Orthorhombic HgGeBiSb from first principles

This crystal was modelled from HgGeSb2 (I-42d) by making a 1 + 1 superlattice of Sb and Bi (001) planes (on the ordered crystal's own axes).

VASP relaxed the cell in r2SCAN, with PBE PAW potentials (Ge_d, Sb, Hg, Bi_d), a 500 eV cutoff, Gaussian smearing of 0.1 eV. A copy was also relaxed with the machine-learned potential SevenNet-l3i5.

Computing times, on virtual CPUs of a shared Intel Xeon server
Method | k-points | One run
r2SCAN (VASP) | 6×6×6 | not given
r2SCAN (GPAW) | 6×6×6 | 6.6 min on 8 CPUs
OFR2 (VASP) | 6×6×6 | not given
TPSS (VASP) | 6×6×6 | not given
HSE06 (VASP) | 4×4×4 | not given
SevenNet-l3i5 | n/a | under 1 s on 1 CPU
One run is the wall time to compute the 8-atom cell from scratch, at fixed geometry with those k-points, plus any analysis of its bands, orbitals and charges, which differs between methods.

The density of states is a broadened average over interpolated bands, and can be 20% or more from the value at the Fermi level itself.

{"space_group": "I212121 (No. 24)", "abc_angstrom": [6.412, 6.556, 12.644], "angles": [90, 90, 90], "sites": [["Ge", "4c", 0, 0.25, 0.8739], ["Bi", "4a", 0.2549, 0, 0.25], ["Sb", "4b", 0.25, 0.4724, 0], ["Hg", "4c", 0, 0.25, 0.3892]]}

Formation energy (eV/atom): r2SCAN gives 0.135, SevenNet-l3i5 gives 0.128
Volume per atom (Å³): r2SCAN gives 33.22, SevenNet-l3i5 gives 34.72
Bulk modulus (GPa): SevenNet-l3i5 gives 38
Density of states within 0.4 eV of E_F (states/eV per atom): r2SCAN gives 0.14

It has no band gap in r2SCAN.

At 0 K, SevenNet-l3i5 finds no imaginary vibration in a supercell of 64 atoms. In r2SCAN it is unstable against its elements.